Relaxed structures: Sc2SbO2

In Sc2SbO2, one Sb atom in 5 was replaced by Ge, Mo or Bi. All runs used one cell of 25 atoms, in which the atoms and the lattice relaxed.

Sc2SbO2 (I4/mmm), relaxed in PBEsol:
{"group": "I4/mmm", "cell": {"a": 3.599, "c": 12.453}, "sites": [["O", "4d", 0, 0.5, 0.25], ["Sb", "2a", 0, 0, 0], ["Sc", "4e", 0, 0, 0.3302]]}

Sc2SbO2 (I4/mmm), relaxed in HSE06:
{"group": "I4/mmm", "cell": {"a": 3.618, "c": 12.597}, "sites": [["O", "4d", 0, 0.5, 0.25], ["Sb", "2a", 0, 0, 0], ["Sc", "4e", 0, 0, 0.3289]]}

Ge substituting for Sb in Sc2SbO2 (I4/mmm), 1 in 5, relaxed in r2SCAN:
25
Lattice="3.6106 7.2235 0 7.2208 -3.6116 0 -1.8051 5.4175 -6.3309" pbc="T T T"
Sc 3.595 7.222 -4.259
Sc 7.263 7.235 -4.156
Sc 3.627 3.562 -4.147
Sc 7.164 3.585 -4.133
Sc -0.025 3.663 -4.149
O 5.4 7.225 -3.269
O 3.594 9.02 -3.265
O 1.8 3.612 -3.172
O 3.611 5.426 -3.248
O 7.216 5.418 -3.164
O 1.81 7.21 -3.238
O 5.416 0.009 -3.088
O 3.615 1.793 -3.098
O 7.205 1.807 -3.066
O 5.399 3.602 -3.071
Sc 1.748 1.779 -2.203
Sc 1.848 5.429 -2.18
Sc 9.043 5.368 -2.189
Sc 5.391 5.469 -2.187
Sc 5.4 1.805 -2.077
Sb 7.235 -0.328 -0.003
Sb 3.31 0.009 -0.003
Ge 0.09 0.103 -0.003
Sb 7.483 3.625 -0.003
Sb 3.589 3.862 -0.003

Ge substituting for Sb in Sc2SbO2 (I4/mmm), 1 in 5, relaxed in HSE06:
25
Lattice="3.6029 7.2098 0 7.2066 -3.6053 0 -1.8019 5.4076 -6.3339" pbc="T T T"
Sc 3.59 7.209 -4.252
Sc 7.246 7.222 -4.151
Sc 3.618 3.559 -4.143
Sc 7.153 3.58 -4.134
Sc -0.023 3.653 -4.144
O 5.39 7.213 -3.265
O 3.588 9.003 -3.26
O 1.796 3.605 -3.171
O 3.603 5.416 -3.248
O 7.201 5.408 -3.168
O 1.806 7.198 -3.24
O 5.405 0.008 -3.091
O 3.608 1.79 -3.099
O 7.192 1.805 -3.074
O 5.389 3.595 -3.079
Sc 1.748 1.778 -2.205
Sc 1.841 5.419 -2.188
Sc 9.022 5.361 -2.196
Sc 5.382 5.455 -2.195
Sc 5.392 1.802 -2.087
Sb 7.235 -0.298 -0.003
Sb 3.314 -0.013 -0.003
Ge 0.072 0.075 -0.003
Sb 7.455 3.639 -0.003
Sb 3.57 3.84 -0.003

Mo substituting for Sb in Sc2SbO2 (I4/mmm), 1 in 5, spin-polarized, relaxed in r2SCAN:
{"group": "I4/m", "cell": {"a": 8.166, "c": 12.741}, "sites": [["Mo", "2a", 0, 0, 0], ["O", "4d", 0, 0.5, 0.25], ["O", "16i", 0.1011, 0.1969, 0.2666], ["Sb", "8h", 0.1661, 0.3127, 0], ["Sc", "4e", 0, 0, 0.3422], ["Sc", "16i", 0.0912, 0.7106, 0.178]]}

Mo substituting for Sb in Sc2SbO2 (I4/mmm), 1 in 5, spin-polarized, relaxed in PBEsol:
{"group": "I4/m", "cell": {"a": 8.097, "c": 12.603}, "sites": [["Mo", "2a", 0, 0, 0], ["O", "4d", 0, 0.5, 0.25], ["O", "16i", 0.1016, 0.1967, 0.2679], ["Sb", "8h", 0.1651, 0.3134, 0], ["Sc", "4e", 0, 0, 0.3448], ["Sc", "16i", 0.0904, 0.7117, 0.1779]]}

Mo substituting for Sb in Sc2SbO2 (I4/mmm), 1 in 5, spin-polarized, relaxed in HSE06:
{"group": "I4/m", "cell": {"a": 8.147, "c": 12.746}, "sites": [["Mo", "2a", 0, 0, 0], ["O", "4d", 0, 0.5, 0.25], ["O", "16i", 0.101, 0.1969, 0.266], ["Sb", "8h", 0.1665, 0.3127, 0], ["Sc", "4e", 0, 0, 0.3414], ["Sc", "16i", 0.0916, 0.7101, 0.1781]]}

Bi substituting for Sb in Sc2SbO2 (I4/mmm), 1 in 5, relaxed in r2SCAN:
{"group": "I4/m", "cell": {"a": 8.123, "c": 12.632}, "sites": [["Bi", "2a", 0, 0, 0], ["O", "4d", 0, 0.5, 0.25], ["O", "16i", 0.0995, 0.1996, 0.2506], ["Sb", "8h", 0.1123, 0.6997, 0.5], ["Sc", "4e", 0, 0, 0.3305], ["Sc", "16i", 0.1006, 0.6994, 0.1716]]}

Bi substituting for Sb in Sc2SbO2 (I4/mmm), 1 in 5, relaxed in PBEsol:
{"group": "I4/m", "cell": {"a": 8.063, "c": 12.493}, "sites": [["Bi", "2a", 0, 0, 0], ["O", "4d", 0, 0.5, 0.25], ["O", "16i", 0.0996, 0.1999, 0.2497], ["Sb", "8h", 0.1036, 0.7007, 0.5], ["Sc", "4e", 0, 0, 0.3301], ["Sc", "16i", 0.1009, 0.699, 0.1705]]}

Bi substituting for Sb in Sc2SbO2 (I4/mmm), 1 in 5, relaxed in HSE06:
{"group": "I4/m", "cell": {"a": 8.11, "c": 12.64}, "sites": [["Bi", "2a", 0, 0, 0], ["O", "4d", 0, 0.5, 0.25], ["O", "16i", 0.0994, 0.1995, 0.2509], ["Sb", "8h", 0.1154, 0.6992, 0.5], ["Sc", "4e", 0, 0, 0.3303], ["Sc", "16i", 0.1004, 0.6995, 0.1722]]}
